Relaxed structures: W2MoO9

In W2MoO9, every W atom was replaced by Te or Re. Each began in the structure of W2MoO9, and the atoms and the lattice relaxed within its symmetry.

Te2MoO9 (P4/mmm), unstable to distortion according to a learned potential, relaxed in PBE (VASP):
{"group": "P4/mmm", "cell": {"a": 3.831, "c": 11.491}, "sites": [["Mo", "1a", 0, 0, 0], ["O", "1b", 0, 0, 0.5], ["O", "2f", 0, 0.5, 0], ["O", "2g", 0, 0, 0.1645], ["O", "4i", 0, 0.5, 0.33], ["Te", "2g", 0, 0, 0.3329]]}
